Relaxed structures: WO3

In WO3, a fraction x of the W atoms was replaced by Mo. Every composition used one cell of 12 atoms with 3 of these sites, and the atoms and the lattice relaxed.

MoO3 (P6/mmm), unstable to distortion according to a learned potential, relaxed in PBEsol:
{"group": "P6/mmm", "cell": {"a": 7.375, "c": 3.789}, "sites": [["Mo", "3f", 0, 0.5, 0], ["O", "3g", 0, 0.5, 0.5], ["O", "6l", 0.2153, 0.4307, 0]]}
